Relaxed structures: SrCaZr2O6

In SrCaZr2O6, every Sr atom was replaced by Ba or Pb. Each began in the structure of SrCaZr2O6, and the atoms and the lattice relaxed within its symmetry.

SrCaZr2O6 (P4/mmm), unstable to distortion according to a learned potential, relaxed in PBE (GPAW):
{"group": "P4/mmm", "cell": {"a": 4.146, "c": 8.292}, "sites": [["Ca", "1a", 0, 0, 0], ["O", "1c", 0.5, 0.5, 0], ["O", "1d", 0.5, 0.5, 0.5], ["O", "4i", 0, 0.5, 0.2458], ["Sr", "1b", 0, 0, 0.5], ["Zr", "2h", 0.5, 0.5, 0.2477]]}

SrCaZr2O6 (P4/mmm), unstable to distortion according to a learned potential, relaxed in LAK (VASP):
{"group": "P4/mmm", "cell": {"a": 4.159, "c": 8.316}, "sites": [["Ca", "1a", 0, 0, 0], ["O", "1c", 0.5, 0.5, 0], ["O", "1d", 0.5, 0.5, 0.5], ["O", "4i", 0, 0.5, 0.2459], ["Sr", "1b", 0, 0, 0.5], ["Zr", "2h", 0.5, 0.5, 0.2477]]}

BaCaZr2O6 (P4/mmm), unstable to distortion according to a learned potential, relaxed in PBE (GPAW):
{"group": "P4/mmm", "cell": {"a": 4.176, "c": 8.348}, "sites": [["Ba", "1b", 0, 0, 0.5], ["Ca", "1a", 0, 0, 0], ["O", "1c", 0.5, 0.5, 0], ["O", "1d", 0.5, 0.5, 0.5], ["O", "4i", 0, 0.5, 0.239], ["Zr", "2h", 0.5, 0.5, 0.2442]]}

PbCaZr2O6 (P4/mmm), unstable to distortion according to a learned potential, relaxed in PBE (GPAW):
{"group": "P4/mmm", "cell": {"a": 4.149, "c": 8.309}, "sites": [["Ca", "1a", 0, 0, 0], ["O", "1c", 0.5, 0.5, 0], ["O", "1d", 0.5, 0.5, 0.5], ["O", "4i", 0, 0.5, 0.2389], ["Pb", "1b", 0, 0, 0.5], ["Zr", "2h", 0.5, 0.5, 0.2464]]}

PbCaZr2O6 (P4/mmm), unstable to distortion according to a learned potential, relaxed in LAK (VASP):
{"group": "P4/mmm", "cell": {"a": 4.164, "c": 8.337}, "sites": [["Ca", "1a", 0, 0, 0], ["O", "1c", 0.5, 0.5, 0], ["O", "1d", 0.5, 0.5, 0.5], ["O", "4i", 0, 0.5, 0.2396], ["Pb", "1b", 0, 0, 0.5], ["Zr", "2h", 0.5, 0.5, 0.2462]]}

BaCaZr2O6 (P4/mmm), held on the lattice of SrCaZr2O6, relaxed in PBE (GPAW):
{"group": "P4/mmm", "cell": {"a": 4.146, "c": 8.292}, "sites": [["Ba", "1b", 0, 0, 0.5], ["Ca", "1a", 0, 0, 0], ["O", "1c", 0.5, 0.5, 0], ["O", "1d", 0.5, 0.5, 0.5], ["O", "4i", 0, 0.5, 0.2387], ["Zr", "2h", 0.5, 0.5, 0.2443]]}

BaCaZr2O6 (P4/mmm), held on the lattice of SrCaZr2O6, relaxed in LAK (VASP):
{"group": "P4/mmm", "cell": {"a": 4.159, "c": 8.316}, "sites": [["Ba", "1b", 0, 0, 0.5], ["Ca", "1a", 0, 0, 0], ["O", "1c", 0.5, 0.5, 0], ["O", "1d", 0.5, 0.5, 0.5], ["O", "4i", 0, 0.5, 0.2382], ["Zr", "2h", 0.5, 0.5, 0.244]]}
